Computed properties of BaCa3S4 (Cmmm)

BaCa3S4 was modelled from BaPb3S4 (Cmmm) by replacing Pb by Ca.

We optimised the atoms and lattice with plane-wave r2SCAN in VASP, keeping the symmetry. We then ran the hybrid HSE06 (VASP) on the result. For comparison we relaxed it with PBEsol (GPAW) and the machine-learned potential PET-OMat-S.

Computing times, on virtual CPUs of a shared Intel Xeon server
Method | k-points | One run
r2SCAN (VASP) | 4×4×6 | not given
PBEsol (GPAW) | 4×4×6 | 5.2 min on 2 CPUs
TPSS (VASP) | 4×4×6 | not given
HSE06 (VASP) | 2×2×3 | not given
HSEsol (VASP) | 2×2×3 | not given
PET-OMat-S | n/a | under 1 s on 1 CPU
One run is the wall time to compute the 8-atom cell from scratch, at fixed geometry with those k-points, plus any analysis of its bands, orbitals and charges, which differs between methods.

The formation energy's elemental references include the S8 molecule.

Orthorhombic, Cmmm (No. 65), with a = 8.366 Å, b = 11.804 Å, c = 4.164 Å
S 4h (0.269, 0, 1/2), 4i (0, 0.2590, 0)
Ba 2a (0, 0, 0)
Ca 2b (0, 1/2, 0), 4f (1/4, 1/4, 1/2)

Ba has 6 S at 3.06 to 3.07 Å; Ca has 6 S at 2.84 to 2.96 Å.

At 0 K, PBEsol finds no imaginary vibration at the zone centre.

Band gap (eV): r2SCAN gives 2.60, HSE06 gives 3.21, PBEsol gives 1.97
Formation energy (eV/atom): r2SCAN gives −2.392, PBEsol gives −2.135, PET-OMat-S gives −2.081
Volume per atom (Å³): r2SCAN gives 25.70, PBEsol gives 24.90, PET-OMat-S gives 25.96
Bulk modulus (GPa): r2SCAN gives 56, PBEsol gives 56, PET-OMat-S gives 52
Harmonic-mean hole mass (m_e): r2SCAN gives 0.59, PBEsol gives 0.50
Shear modulus (GPa): r2SCAN gives 36, PBEsol gives 35, PET-OMat-S gives 33
Debye temperature from elasticity (K): r2SCAN gives 380, PBEsol gives 374, PET-OMat-S gives 365
Highest TO phonon at Γ (cm⁻¹): PBEsol gives 273, PET-OMat-S gives 270

In r2SCAN the gap is nearly direct; the valence edge is mainly S p; the conduction edge is mainly Ca d and Ba d.